Relaxed structures: MgAgZnSn

In MgAgZnSn, every Sn atom was replaced by Si, Ge, Sb or Pb. Each began in the structure of MgAgZnSn, and the atoms and the lattice relaxed within its symmetry.

MgAgZnGe (F-43m), held on the lattice of MgAgZnSn, relaxed in PBEsol (GPAW):
{"group": "F-43m", "cell": {"a": 6.749}, "sites": [["Ag", "4b", 0, 0, 0.5], ["Ge", "4d", 0.25, 0.25, 0.75], ["Mg", "4c", 0.25, 0.25, 0.25], ["Zn", "4a", 0, 0, 0]]}
